Relaxed structures: BaTi4O6

In BaTi4O6, one Ti atom in 12 (4-fold site) was replaced by Mn, Hf or Bi. All runs used one cell of 33 atoms, in which the atoms and the lattice relaxed.

Mn substituting for Ti (4-fold site) in BaTi4O6 (P4/mmm), 1 in 12, spin-polarized, relaxed in r2SCAN:
{"group": "P2/m", "cell": {"a": 5.657, "b": 8.177, "c": 8.947, "beta": 108.4}, "sites": [["Ba", "1d", 0.5, 0, 0], ["Ba", "2m", 0.1653, 0, 0.3327], ["Mn", "1h", 0.5, 0.5, 0.5], ["O", "1a", 0, 0, 0], ["O", "1e", 0.5, 0.5, 0], ["O", "2k", 0, 0.2513, 0.5], ["O", "2l", 0.5, 0.2581, 0.5], ["O", "2m", 0.3333, 0, 0.6657], ["O", "2n", 0.1781, 0.5, 0.3389], ["O", "4o", 0.1621, 0.2501, 0.8339], ["O", "4o", 0.3373, 0.25, 0.1677], ["Ti", "1f", 0, 0.5, 0.5], ["Ti", "2i", 0, 0.2383, 0], ["Ti", "2n", 0.1581, 0.5, 0.8341], ["Ti", "2n", 0.3493, 0.5, 0.1754], ["Ti", "4o", 0.334, 0.241, 0.6652]]}

Mn substituting for Ti (4-fold site) in BaTi4O6 (P4/mmm), 1 in 12, spin-polarized, relaxed in HSE06:
{"group": "P2/m", "cell": {"a": 5.638, "b": 8.168, "c": 8.899, "beta": 108.13}, "sites": [["Ba", "1d", 0.5, 0, 0], ["Ba", "2m", 0.1671, 0, 0.333], ["Mn", "1h", 0.5, 0.5, 0.5], ["O", "1a", 0, 0, 0], ["O", "1e", 0.5, 0.5, 0], ["O", "2k", 0, 0.2507, 0.5], ["O", "2l", 0.5, 0.2592, 0.5], ["O", "2m", 0.3327, 0, 0.6655], ["O", "2n", 0.1791, 0.5, 0.3384], ["O", "4o", 0.1615, 0.248, 0.8341], ["O", "4o", 0.3376, 0.2492, 0.1675], ["Ti", "1f", 0, 0.5, 0.5], ["Ti", "2i", 0, 0.2381, 0], ["Ti", "2n", 0.1554, 0.5, 0.8354], ["Ti", "2n", 0.3524, 0.5, 0.1758], ["Ti", "4o", 0.3323, 0.2402, 0.6668]]}

Hf substituting for Ti (4-fold site) in BaTi4O6 (P4/mmm), 1 in 12, relaxed in r2SCAN:
{"group": "P2/m", "cell": {"a": 5.705, "b": 8.272, "c": 8.971, "beta": 107.61}, "sites": [["Ba", "1d", 0.5, 0, 0], ["Ba", "2m", 0.1653, 0, 0.3334], ["Hf", "1f", 0, 0.5, 0.5], ["O", "1a", 0, 0, 0], ["O", "1e", 0.5, 0.5, 0], ["O", "2k", 0, 0.244, 0.5], ["O", "2l", 0.5, 0.2497, 0.5], ["O", "2m", 0.3357, 0, 0.6681], ["O", "2n", 0.1741, 0.5, 0.3263], ["O", "4o", 0.1628, 0.2509, 0.8337], ["O", "4o", 0.3407, 0.2485, 0.1679], ["Ti", "1h", 0.5, 0.5, 0.5], ["Ti", "2i", 0, 0.2378, 0], ["Ti", "2n", 0.1542, 0.5, 0.8484], ["Ti", "2n", 0.3447, 0.5, 0.167], ["Ti", "4o", 0.3387, 0.2351, 0.6702]]}

Hf substituting for Ti (4-fold site) in BaTi4O6 (P4/mmm), 1 in 12, relaxed in PBEsol:
{"group": "P2/m", "cell": {"a": 5.675, "b": 8.195, "c": 8.959, "beta": 108.33}, "sites": [["Ba", "1d", 0.5, 0, 0], ["Ba", "2m", 0.1679, 0, 0.3339], ["Hf", "1h", 0.5, 0.5, 0.5], ["O", "1a", 0, 0, 0], ["O", "1e", 0.5, 0.5, 0], ["O", "2k", 0, 0.2493, 0.5], ["O", "2l", 0.5, 0.2411, 0.5], ["O", "2m", 0.3312, 0, 0.6693], ["O", "2n", 0.1536, 0.5, 0.3267], ["O", "4o", 0.1703, 0.2486, 0.8335], ["O", "4o", 0.33, 0.2492, 0.166], ["Ti", "1f", 0, 0.5, 0.5], ["Ti", "2i", 0, 0.2376, 0], ["Ti", "2n", 0.1767, 0.5, 0.8326], ["Ti", "2n", 0.3179, 0.5, 0.1578], ["Ti", "4o", 0.3324, 0.236, 0.6697]]}

Hf substituting for Ti (4-fold site) in BaTi4O6 (P4/mmm), 1 in 12, relaxed in HSE06:
{"group": "P2/m", "cell": {"a": 5.676, "b": 8.281, "c": 8.901, "beta": 107.07}, "sites": [["Ba", "1d", 0.5, 0, 0], ["Ba", "2m", 0.1629, 0, 0.3336], ["Hf", "1f", 0, 0.5, 0.5], ["O", "1a", 0, 0, 0], ["O", "1e", 0.5, 0.5, 0], ["O", "2k", 0, 0.2444, 0.5], ["O", "2l", 0.5, 0.2482, 0.5], ["O", "2m", 0.335, 0, 0.6675], ["O", "2n", 0.1743, 0.5, 0.3254], ["O", "4o", 0.1629, 0.2519, 0.8333], ["O", "4o", 0.3426, 0.2467, 0.1687], ["Ti", "1h", 0.5, 0.5, 0.5], ["Ti", "2i", 0, 0.2375, 0], ["Ti", "2n", 0.1533, 0.5, 0.8508], ["Ti", "2n", 0.3408, 0.5, 0.1649], ["Ti", "4o", 0.3422, 0.2343, 0.6707]]}

Bi substituting for Ti (4-fold site) in BaTi4O6 (P4/mmm), 1 in 12, relaxed in r2SCAN:
{"group": "P2/m", "cell": {"a": 5.772, "b": 8.246, "c": 9.024, "beta": 106.75}, "sites": [["Ba", "1d", 0.5, 0, 0], ["Ba", "2m", 0.1628, 0, 0.3314], ["Bi", "1h", 0.5, 0.5, 0.5], ["O", "1a", 0, 0, 0], ["O", "1e", 0.5, 0.5, 0], ["O", "2k", 0, 0.2569, 0.5], ["O", "2l", 0.5, 0.2085, 0.5], ["O", "2m", 0.3167, 0, 0.683], ["O", "2n", 0.123, 0.5, 0.311], ["O", "4o", 0.1712, 0.2525, 0.8396], ["O", "4o", 0.3351, 0.25, 0.1718], ["Ti", "1f", 0, 0.5, 0.5], ["Ti", "2i", 0, 0.2366, 0], ["Ti", "2n", 0.1834, 0.5, 0.8423], ["Ti", "2n", 0.3313, 0.5, 0.1674], ["Ti", "4o", 0.3387, 0.2325, 0.6709]]}

Bi substituting for Ti (4-fold site) in BaTi4O6 (P4/mmm), 1 in 12, relaxed in PBEsol:
{"group": "P2/m", "cell": {"a": 5.733, "b": 8.186, "c": 8.983, "beta": 106.95}, "sites": [["Ba", "1d", 0.5, 0, 0], ["Ba", "2m", 0.1633, 0, 0.331], ["Bi", "1h", 0.5, 0.5, 0.5], ["O", "1a", 0, 0, 0], ["O", "1e", 0.5, 0.5, 0], ["O", "2k", 0, 0.254, 0.5], ["O", "2l", 0.5, 0.2072, 0.5], ["O", "2m", 0.3168, 0, 0.6824], ["O", "2n", 0.1235, 0.5, 0.3121], ["O", "4o", 0.1725, 0.2515, 0.8389], ["O", "4o", 0.3332, 0.2495, 0.1709], ["Ti", "1f", 0, 0.5, 0.5], ["Ti", "2i", 0, 0.2369, 0], ["Ti", "2n", 0.1835, 0.5, 0.8418], ["Ti", "2n", 0.3291, 0.5, 0.1663], ["Ti", "4o", 0.3365, 0.2324, 0.6701]]}

Bi substituting for Ti (4-fold site) in BaTi4O6 (P4/mmm), 1 in 12, relaxed in HSE06:
{"group": "P2/m", "cell": {"a": 5.75, "b": 8.244, "c": 8.958, "beta": 105.99}, "sites": [["Ba", "1d", 0.5, 0, 0], ["Ba", "2m", 0.1612, 0, 0.3316], ["Bi", "1h", 0.5, 0.5, 0.5], ["O", "1a", 0, 0, 0], ["O", "1e", 0.5, 0.5, 0], ["O", "2k", 0, 0.2637, 0.5], ["O", "2l", 0.5, 0.2066, 0.5], ["O", "2m", 0.3172, 0, 0.6858], ["O", "2n", 0.1184, 0.5, 0.3086], ["O", "4o", 0.1699, 0.2528, 0.8406], ["O", "4o", 0.3393, 0.2467, 0.1738], ["Ti", "1f", 0, 0.5, 0.5], ["Ti", "2i", 0, 0.2366, 0], ["Ti", "2n", 0.1821, 0.5, 0.8482], ["Ti", "2n", 0.3359, 0.5, 0.1725], ["Ti", "4o", 0.3463, 0.2322, 0.6746]]}
